Relaxed structures: Ge4Sn2S4TeSe

Biaxial strain was applied to Ge4Sn2S4TeSe in the (001) plane. Positive strain is tensile. Indices refer to the conventional cell of the ordered crystal (Cm). The atoms and the rest of the lattice relaxed, so that the only stress is the imposed one.

Ge4Sn2S4TeSe (Cm), -0.5% biaxial strain in the (001) plane, relaxed in PBEsol:
{"group": "Cm", "cell": {"a": 20.985, "b": 3.924, "c": 6.83, "beta": 108.83}, "sites": [["Ge", "2a", 0.0073, 0, 0.9943], ["Ge", "2a", 0.0075, 0.5, 0.5199], ["Ge", "2a", 0.1554, 0.5, 0.3241], ["Ge", "2a", 0.1578, 0, 0.8234], ["S", "2a", 0.0919, 0, 0.4277], ["S", "2a", 0.0945, 0.5, 0.9247], ["S", "2a", 0.2387, 0, 0.2384], ["S", "2a", 0.247, 0.5, 0.7463], ["Se", "2a", 0.4333, 0.5, 0.6008], ["Sn", "2a", 0.3164, 0.5, 0.1563], ["Sn", "2a", 0.322, 0, 0.6483], ["Te", "2a", 0.4281, 0, 0.0957]]}

Ge4Sn2S4TeSe (Cm), -0.5% biaxial strain in the (001) plane, relaxed in r2SCAN (doubtful: it relaxed to a cell whose proportions differ from the given one's by over 8%):
{"group": "Cm", "cell": {"a": 22.929, "b": 3.916, "c": 6.803, "beta": 107.16}, "sites": [["Ge", "2a", 0.0003, 0, 0.9921], ["Ge", "2a", 0.002, 0.5, 0.51], ["Ge", "2a", 0.1511, 0.5, 0.3188], ["Ge", "2a", 0.1531, 0, 0.8222], ["S", "2a", 0.0971, 0, 0.4298], ["S", "2a", 0.0991, 0.5, 0.9311], ["S", "2a", 0.2432, 0, 0.2395], ["S", "2a", 0.2556, 0.5, 0.7561], ["Se", "2a", 0.4407, 0.5, 0.6079], ["Sn", "2a", 0.3113, 0.5, 0.1557], ["Sn", "2a", 0.3172, 0, 0.6418], ["Te", "2a", 0.4293, 0, 0.095]]}

Ge4Sn2S4TeSe (Cm), -1% biaxial strain in the (001) plane, relaxed in PBEsol:
{"group": "Cm", "cell": {"a": 20.88, "b": 3.904, "c": 6.852, "beta": 109.04}, "sites": [["Ge", "2a", 0.0077, 0, 0.9934], ["Ge", "2a", 0.0079, 0.5, 0.5198], ["Ge", "2a", 0.1558, 0.5, 0.3249], ["Ge", "2a", 0.1582, 0, 0.8231], ["S", "2a", 0.0916, 0, 0.4283], ["S", "2a", 0.0942, 0.5, 0.9241], ["S", "2a", 0.2385, 0, 0.2392], ["S", "2a", 0.2463, 0.5, 0.7459], ["Se", "2a", 0.4327, 0.5, 0.6001], ["Sn", "2a", 0.3167, 0.5, 0.1565], ["Sn", "2a", 0.3223, 0, 0.649], ["Te", "2a", 0.4281, 0, 0.0957]]}

Ge4Sn2S4TeSe (Cm), -1% biaxial strain in the (001) plane, relaxed in r2SCAN (doubtful: it relaxed to a cell whose proportions differ from the given one's by over 8%):
{"group": "Cm", "cell": {"a": 22.719, "b": 3.896, "c": 6.851, "beta": 107.18}, "sites": [["Ge", "2a", 0.346, 0.5, 0.5223], ["Ge", "2a", 0.3493, 0, 0.0204], ["Ge", "2a", 0.4977, 0, 0.506], ["Ge", "2a", 0.4992, 0.5, 0.9911], ["S", "2a", 0.2444, 0, 0.2445], ["S", "2a", 0.2576, 0.5, 0.7482], ["S", "2a", 0.4011, 0, 0.7339], ["S", "2a", 0.4038, 0.5, 0.2328], ["Se", "2a", 0.0595, 0, 0.7252], ["Sn", "2a", 0.1823, 0.5, 0.0086], ["Sn", "2a", 0.1883, 0, 0.5328], ["Te", "2a", 0.0709, 0.5, 0.2342]]}

Ge4Sn2S4TeSe (Cm), -1.5% biaxial strain in the (001) plane, relaxed in PBEsol:
{"group": "Cm", "cell": {"a": 20.775, "b": 3.884, "c": 6.874, "beta": 109.25}, "sites": [["Ge", "2a", 0.0082, 0, 0.9925], ["Ge", "2a", 0.0083, 0.5, 0.5198], ["Ge", "2a", 0.1561, 0.5, 0.3259], ["Ge", "2a", 0.1585, 0, 0.8228], ["S", "2a", 0.0913, 0, 0.429], ["S", "2a", 0.0938, 0.5, 0.9233], ["S", "2a", 0.2382, 0, 0.2399], ["S", "2a", 0.2456, 0.5, 0.7454], ["Se", "2a", 0.4322, 0.5, 0.5994], ["Sn", "2a", 0.3171, 0.5, 0.1569], ["Sn", "2a", 0.3227, 0, 0.6497], ["Te", "2a", 0.428, 0, 0.0955]]}

Ge4Sn2S4TeSe (Cm), -1.5% biaxial strain in the (001) plane, relaxed in r2SCAN (doubtful: it relaxed to a cell whose proportions differ from the given one's by over 8%):
{"group": "Cm", "cell": {"a": 22.64, "b": 3.876, "c": 6.862, "beta": 107.43}, "sites": [["Ge", "2a", 0.0011, 0, 0.0104], ["Ge", "2a", 0.0024, 0.5, 0.4936], ["Ge", "2a", 0.1514, 0.5, 0.9832], ["Ge", "2a", 0.1536, 0, 0.4834], ["S", "2a", 0.0965, 0, 0.7653], ["S", "2a", 0.0985, 0.5, 0.2672], ["S", "2a", 0.2431, 0, 0.2471], ["S", "2a", 0.2545, 0.5, 0.7533], ["Se", "2a", 0.4397, 0.5, 0.2728], ["Sn", "2a", 0.3122, 0.5, 0.4686], ["Sn", "2a", 0.3176, 0, 0.9906], ["Te", "2a", 0.4293, 0, 0.7643]]}

Ge4Sn2S4TeSe (Cm), -1.5% biaxial strain in the (001) plane, other dimensions held, relaxed in PBEsol:
{"group": "Cm", "cell": {"a": 20.774, "b": 3.884, "c": 6.8, "beta": 108.38}, "sites": [["Ge", "2a", 0.0081, 0, 0.9912], ["Ge", "2a", 0.0087, 0.5, 0.5177], ["Ge", "2a", 0.156, 0.5, 0.3202], ["Ge", "2a", 0.1586, 0, 0.819], ["S", "2a", 0.0909, 0, 0.4315], ["S", "2a", 0.0939, 0.5, 0.9258], ["S", "2a", 0.2374, 0, 0.2424], ["S", "2a", 0.2461, 0.5, 0.7483], ["Se", "2a", 0.4327, 0.5, 0.6027], ["Sn", "2a", 0.3169, 0.5, 0.156], ["Sn", "2a", 0.3231, 0, 0.6474], ["Te", "2a", 0.4277, 0, 0.0978]]}

Ge4Sn2S4TeSe (Cm), -1.5% biaxial strain in the (001) plane, other dimensions held, relaxed in r2SCAN (doubtful: it relaxed to a cell whose proportions differ from the given one's by over 8%):
{"group": "Cm", "cell": {"a": 22.705, "b": 3.876, "c": 6.763, "beta": 106.46}, "sites": [["Ge", "2a", 0.0009, 0, 0.993], ["Ge", "2a", 0.0028, 0.5, 0.5091], ["Ge", "2a", 0.1513, 0.5, 0.3171], ["Ge", "2a", 0.1537, 0, 0.8211], ["S", "2a", 0.0964, 0, 0.43], ["S", "2a", 0.0986, 0.5, 0.9305], ["S", "2a", 0.2416, 0, 0.2388], ["S", "2a", 0.2557, 0.5, 0.7573], ["Se", "2a", 0.441, 0.5, 0.6109], ["Sn", "2a", 0.3112, 0.5, 0.156], ["Sn", "2a", 0.3182, 0, 0.6401], ["Te", "2a", 0.4285, 0, 0.0962]]}
